Relaxed structures: InGa2Al3N6

In InGa2Al3N6, one Ga atom in 6 (site 1 of 2) was replaced by Fe or Ge. All runs used one cell of 36 atoms, in which the atoms and the lattice relaxed.

Fe substituting for Ga (site 1 of 2) in InGa2Al3N6 (P3m1), 1 in 6, spin-polarized, relaxed in PBEsol (Quantum ESPRESSO):
{"group": "P31m", "cell": {"a": 5.547, "c": 15.614}, "sites": [["Al", "1a", 0, 0, 0.6666], ["Al", "2b", "1/3", "2/3", 0.667], ["Al", "3c", 0, 0.6665, 0.509], ["Al", "3c", 0, 0.6668, 0.8246], ["Fe", "1a", 0, 0, 0.3475], ["Ga", "1a", 0, 0, 0.987], ["Ga", "2b", "1/3", "2/3", 0.3479], ["Ga", "2b", "1/3", "2/3", 0.9868], ["In", "3c", 0, 0.6667, 0.1686], ["N", "1a", 0, 0, 0.1106], ["N", "1a", 0, 0, 0.4736], ["N", "1a", 0, 0, 0.788], ["N", "2b", "1/3", "2/3", 0.1105], ["N", "2b", "1/3", "2/3", 0.4733], ["N", "2b", "1/3", "2/3", 0.7882], ["N", "3c", 0, 0.6657, 0.3076], ["N", "3c", 0, 0.6663, 0.6304], ["N", "3c", 0, 0.6667, 0.9461]]}

Ge substituting for Ga (site 1 of 2) in InGa2Al3N6 (P3m1), 1 in 6, spin-polarized, relaxed in PBEsol (Quantum ESPRESSO):
{"group": "P31m", "cell": {"a": 5.536, "c": 15.787}, "sites": [["Al", "1a", 0, 0, 0.6683], ["Al", "2b", "1/3", "2/3", 0.6677], ["Al", "3c", 0, 0.6638, 0.5108], ["Al", "3c", 0, 0.6665, 0.8247], ["Ga", "1a", 0, 0, 0.9857], ["Ga", "2b", "1/3", "2/3", 0.3497], ["Ga", "2b", "1/3", "2/3", 0.986], ["Ge", "1a", 0, 0, 0.3497], ["In", "3c", 0, 0.6673, 0.1668], ["N", "1a", 0, 0, 0.1076], ["N", "1a", 0, 0, 0.4717], ["N", "1a", 0, 0, 0.7875], ["N", "2b", "1/3", "2/3", 0.1082], ["N", "2b", "1/3", "2/3", 0.4746], ["N", "2b", "1/3", "2/3", 0.787], ["N", "3c", 0, 0.6664, 0.9443], ["N", "3c", 0, 0.6678, 0.6301], ["N", "3c", 0, 0.6772, 0.311]]}
